Relaxed structures: CdZn2Se3

Hydrostatic pressure was applied to CdZn2Se3. The atoms and the lattice relaxed at each pressure.

CdZn2Se3 (P3m1), relaxed in HSE06 (our DFT code):
{"group": "P3m1", "cell": {"a": 4.126, "c": 10.186}, "sites": [["Cd", "1a", 0, 0, 0.6706], ["Se", "1a", 0, 0, 0.9304], ["Se", "1b", "1/3", "2/3", 0.2495], ["Se", "1c", "2/3", "1/3", 0.5668], ["Zn", "1b", "1/3", "2/3", 0.0073], ["Zn", "1c", "2/3", "1/3", 0.3253]]}

CdZn2Se3 (P3m1), relaxed in WC (Quantum ESPRESSO):
{"group": "P3m1", "cell": {"a": 4.076, "c": 10.09}, "sites": [["Cd", "1a", 0, 0, 0.6719], ["Se", "1a", 0, 0, 0.9315], ["Se", "1b", "1/3", "2/3", 0.2493], ["Se", "1c", "2/3", "1/3", 0.5653], ["Zn", "1b", "1/3", "2/3", 0.0075], ["Zn", "1c", "2/3", "1/3", 0.3244]]}

CdZn2Se3 (P3m1), relaxed in SCAN+rVV10 (VASP):
{"group": "P3m1", "cell": {"a": 4.077, "c": 10.101}, "sites": [["Cd", "1a", 0, 0, 0.6725], ["Se", "1a", 0, 0, 0.9324], ["Se", "1b", "1/3", "2/3", 0.2492], ["Se", "1c", "2/3", "1/3", 0.5648], ["Zn", "1b", "1/3", "2/3", 0.0077], ["Zn", "1c", "2/3", "1/3", 0.3233]]}

CdZn2Se3 (P3m1), relaxed in HISS (our DFT code):
{"group": "P3m1", "cell": {"a": 4.098, "c": 10.127}, "sites": [["Cd", "1a", 0, 0, 0.6708], ["Se", "1a", 0, 0, 0.9305], ["Se", "1b", "1/3", "2/3", 0.2494], ["Se", "1c", "2/3", "1/3", 0.5666], ["Zn", "1b", "1/3", "2/3", 0.0074], ["Zn", "1c", "2/3", "1/3", 0.3252]]}

CdZn2Se3 (P3m1), at 1.5 GPa, relaxed in HSE06 (our DFT code):
{"group": "P3m1", "cell": {"a": 4.09, "c": 10.111}, "sites": [["Cd", "1a", 0, 0, 0.6713], ["Se", "1a", 0, 0, 0.9307], ["Se", "1b", "1/3", "2/3", 0.2494], ["Se", "1c", "2/3", "1/3", 0.5664], ["Zn", "1b", "1/3", "2/3", 0.0073], ["Zn", "1c", "2/3", "1/3", 0.3249]]}

CdZn2Se3 (P3m1), at 1.5 GPa, relaxed in PBEsol (our DFT code):
{"group": "P3m1", "cell": {"a": 4.042, "c": 10.013}, "sites": [["Cd", "1a", 0, 0, 0.6723], ["Se", "1a", 0, 0, 0.9315], ["Se", "1b", "1/3", "2/3", 0.2493], ["Se", "1c", "2/3", "1/3", 0.5653], ["Zn", "1b", "1/3", "2/3", 0.0073], ["Zn", "1c", "2/3", "1/3", 0.3243]]}

CdZn2Se3 (P3m1), at 1.5 GPa, relaxed in r2SCAN (our DFT code):
{"group": "P3m1", "cell": {"a": 4.067, "c": 10.087}, "sites": [["Cd", "1a", 0, 0, 0.6722], ["Se", "1a", 0, 0, 0.9317], ["Se", "1b", "1/3", "2/3", 0.2492], ["Se", "1c", "2/3", "1/3", 0.5648], ["Zn", "1b", "1/3", "2/3", 0.0078], ["Zn", "1c", "2/3", "1/3", 0.3244]]}

CdZn2Se3 (P3m1), at 1.5 GPa, relaxed in WC (Quantum ESPRESSO):
{"group": "P3m1", "cell": {"a": 4.042, "c": 10.021}, "sites": [["Cd", "1a", 0, 0, 0.6726], ["Se", "1a", 0, 0, 0.9318], ["Se", "1b", "1/3", "2/3", 0.2493], ["Se", "1c", "2/3", "1/3", 0.5648], ["Zn", "1b", "1/3", "2/3", 0.0075], ["Zn", "1c", "2/3", "1/3", 0.3241]]}

CdZn2Se3 (P3m1), at 1.5 GPa, relaxed in SCAN+rVV10 (VASP):
{"group": "P3m1", "cell": {"a": 4.042, "c": 10.048}, "sites": [["Cd", "1a", 0, 0, 0.6728], ["Se", "1a", 0, 0, 0.9321], ["Se", "1b", "1/3", "2/3", 0.2491], ["Se", "1c", "2/3", "1/3", 0.5642], ["Zn", "1b", "1/3", "2/3", 0.0079], ["Zn", "1c", "2/3", "1/3", 0.3239]]}

CdZn2Se3 (P3m1), at 1.5 GPa, relaxed in HISS (our DFT code):
{"group": "P3m1", "cell": {"a": 4.065, "c": 10.059}, "sites": [["Cd", "1a", 0, 0, 0.6714], ["Se", "1a", 0, 0, 0.9308], ["Se", "1b", "1/3", "2/3", 0.2494], ["Se", "1c", "2/3", "1/3", 0.5662], ["Zn", "1b", "1/3", "2/3", 0.0074], ["Zn", "1c", "2/3", "1/3", 0.3249]]}

CdZn2Se3 (P3m1), at 3 GPa, relaxed in HSE06 (our DFT code):
{"group": "P3m1", "cell": {"a": 4.057, "c": 10.045}, "sites": [["Cd", "1a", 0, 0, 0.6719], ["Se", "1a", 0, 0, 0.9309], ["Se", "1b", "1/3", "2/3", 0.2494], ["Se", "1c", "2/3", "1/3", 0.5659], ["Zn", "1b", "1/3", "2/3", 0.0072], ["Zn", "1c", "2/3", "1/3", 0.3246]]}

CdZn2Se3 (P3m1), at 3 GPa, relaxed in PBEsol (our DFT code):
{"group": "P3m1", "cell": {"a": 4.011, "c": 9.951}, "sites": [["Cd", "1a", 0, 0, 0.6729], ["Se", "1a", 0, 0, 0.9317], ["Se", "1b", "1/3", "2/3", 0.2492], ["Se", "1c", "2/3", "1/3", 0.5648], ["Zn", "1b", "1/3", "2/3", 0.0073], ["Zn", "1c", "2/3", "1/3", 0.324]]}

CdZn2Se3 (P3m1), at 3 GPa, relaxed in r2SCAN (our DFT code):
{"group": "P3m1", "cell": {"a": 4.036, "c": 10.025}, "sites": [["Cd", "1a", 0, 0, 0.6728], ["Se", "1a", 0, 0, 0.9319], ["Se", "1b", "1/3", "2/3", 0.2491], ["Se", "1c", "2/3", "1/3", 0.5644], ["Zn", "1b", "1/3", "2/3", 0.0078], ["Zn", "1c", "2/3", "1/3", 0.3241]]}

CdZn2Se3 (P3m1), at 3 GPa, relaxed in WC (Quantum ESPRESSO):
{"group": "P3m1", "cell": {"a": 4.011, "c": 9.96}, "sites": [["Cd", "1a", 0, 0, 0.6732], ["Se", "1a", 0, 0, 0.932], ["Se", "1b", "1/3", "2/3", 0.2492], ["Se", "1c", "2/3", "1/3", 0.5643], ["Zn", "1b", "1/3", "2/3", 0.0075], ["Zn", "1c", "2/3", "1/3", 0.3237]]}

CdZn2Se3 (P3m1), at 3 GPa, relaxed in SCAN+rVV10 (VASP):
{"group": "P3m1", "cell": {"a": 4.01, "c": 10.003}, "sites": [["Cd", "1a", 0, 0, 0.6731], ["Se", "1a", 0, 0, 0.9318], ["Se", "1b", "1/3", "2/3", 0.2489], ["Se", "1c", "2/3", "1/3", 0.5636], ["Zn", "1b", "1/3", "2/3", 0.0084], ["Zn", "1c", "2/3", "1/3", 0.3242]]}

CdZn2Se3 (P3m1), at 3 GPa, relaxed in HISS (our DFT code):
{"group": "P3m1", "cell": {"a": 4.035, "c": 9.997}, "sites": [["Cd", "1a", 0, 0, 0.6719], ["Se", "1a", 0, 0, 0.931], ["Se", "1b", "1/3", "2/3", 0.2493], ["Se", "1c", "2/3", "1/3", 0.5658], ["Zn", "1b", "1/3", "2/3", 0.0074], ["Zn", "1c", "2/3", "1/3", 0.3246]]}

CdZn2Se3 (P3m1), at 4.5 GPa, relaxed in HSE06 (our DFT code):
{"group": "P3m1", "cell": {"a": 4.027, "c": 9.986}, "sites": [["Cd", "1a", 0, 0, 0.6725], ["Se", "1a", 0, 0, 0.9311], ["Se", "1b", "1/3", "2/3", 0.2493], ["Se", "1c", "2/3", "1/3", 0.5655], ["Zn", "1b", "1/3", "2/3", 0.0073], ["Zn", "1c", "2/3", "1/3", 0.3243]]}

CdZn2Se3 (P3m1), at 4.5 GPa, relaxed in PBEsol (our DFT code):
{"group": "P3m1", "cell": {"a": 3.982, "c": 9.895}, "sites": [["Cd", "1a", 0, 0, 0.6735], ["Se", "1a", 0, 0, 0.9319], ["Se", "1b", "1/3", "2/3", 0.2491], ["Se", "1c", "2/3", "1/3", 0.5644], ["Zn", "1b", "1/3", "2/3", 0.0074], ["Zn", "1c", "2/3", "1/3", 0.3237]]}

CdZn2Se3 (P3m1), at 4.5 GPa, relaxed in r2SCAN (our DFT code):
{"group": "P3m1", "cell": {"a": 4.007, "c": 9.969}, "sites": [["Cd", "1a", 0, 0, 0.6734], ["Se", "1a", 0, 0, 0.932], ["Se", "1b", "1/3", "2/3", 0.249], ["Se", "1c", "2/3", "1/3", 0.5639], ["Zn", "1b", "1/3", "2/3", 0.0078], ["Zn", "1c", "2/3", "1/3", 0.3238]]}

CdZn2Se3 (P3m1), at 4.5 GPa, relaxed in WC (Quantum ESPRESSO):
{"group": "P3m1", "cell": {"a": 3.983, "c": 9.906}, "sites": [["Cd", "1a", 0, 0, 0.6738], ["Se", "1a", 0, 0, 0.9322], ["Se", "1b", "1/3", "2/3", 0.2491], ["Se", "1c", "2/3", "1/3", 0.5639], ["Zn", "1b", "1/3", "2/3", 0.0075], ["Zn", "1c", "2/3", "1/3", 0.3235]]}

CdZn2Se3 (P3m1), at 4.5 GPa, relaxed in SCAN+rVV10 (VASP):
{"group": "P3m1", "cell": {"a": 3.982, "c": 9.937}, "sites": [["Cd", "1a", 0, 0, 0.6742], ["Se", "1a", 0, 0, 0.9321], ["Se", "1b", "1/3", "2/3", 0.2483], ["Se", "1c", "2/3", "1/3", 0.5639], ["Zn", "1b", "1/3", "2/3", 0.0067], ["Zn", "1c", "2/3", "1/3", 0.3248]]}

CdZn2Se3 (P3m1), at 4.5 GPa, relaxed in HISS (our DFT code):
{"group": "P3m1", "cell": {"a": 4.007, "c": 9.942}, "sites": [["Cd", "1a", 0, 0, 0.6724], ["Se", "1a", 0, 0, 0.9312], ["Se", "1b", "1/3", "2/3", 0.2492], ["Se", "1c", "2/3", "1/3", 0.5654], ["Zn", "1b", "1/3", "2/3", 0.0074], ["Zn", "1c", "2/3", "1/3", 0.3243]]}

CdZn2Se3 (P3m1), at 4.5 GPa, relaxed in LDA (CP2K):
{"group": "P3m1", "cell": {"a": 3.957, "c": 9.837}, "sites": [["Cd", "1a", 0, 0, 0.6736], ["Se", "1a", 0, 0, 0.9323], ["Se", "1b", "1/3", "2/3", 0.2491], ["Se", "1c", "2/3", "1/3", 0.5641], ["Zn", "1b", "1/3", "2/3", 0.0074], ["Zn", "1c", "2/3", "1/3", 0.3235]]}
